Relaxed structures: PrOCl

Films of PrOCl with (100) faces were cut to different thicknesses. Each has the bulk's composition, and bare surfaces. The in-plane lattice was held at the bulk's, and all atoms relaxed.

PrOCl (P4/nmm), spin-polarized, relaxed in LDA (VASP):
{"group": "P4/nmm", "origin": 2, "cell": {"a": 3.917, "c": 6.682}, "sites": [["Cl", "2c", 0.25, 0.25, 0.6302], ["O", "2a", 0.25, 0.75, 0], ["Pr", "2c", 0.25, 0.25, 0.1782]]}

The (100) surface of PrOCl (P4/nmm), 3.9 Å film, spin-polarized, relaxed in LDA (VASP):
6
Lattice="3.9169 0 0 0 6.6822 0 0 0 14.9584" pbc="T T F"
Cl 0 3.88 5.945
O 1.958 0.61 6.728
Pr 0 1.434 7.397
Pr 1.958 5.248 7.562
O 0 6.072 8.23
Cl 1.958 2.802 9.014
